Relaxed structures: V2H

In V2H, every V atom was replaced by Al, Cu or Ta. Each began in the structure of V2H, and the atoms and the lattice relaxed within its symmetry.

Al2H (R-3m), unstable to distortion according to a learned potential, relaxed in PBE:
{"group": "R-3m", "cell": {"a": 2.859, "c": 15.096}, "sites": [["Al", "6c", 0, 0, 0.2452], ["H", "3a", 0, 0, 0]]}

Cu2H (C2/m), relaxed in PBE:
{"group": "C2/m", "cell": {"a": 4.571, "b": 2.648, "c": 4.642, "beta": 108.81}, "sites": [["Cu", "4i", 0.2452, 0, 0.7362], ["H", "2a", 0, 0, 0]]}

Cu2H (C2/m), held on the lattice of V2H, relaxed in PBE:
{"group": "C2/m", "cell": {"a": 4.435, "b": 2.953, "c": 4.453, "beta": 97.18}, "sites": [["Cu", "4i", 0.2142, 0.5, 0.262], ["H", "2a", 0, 0, 0]]}
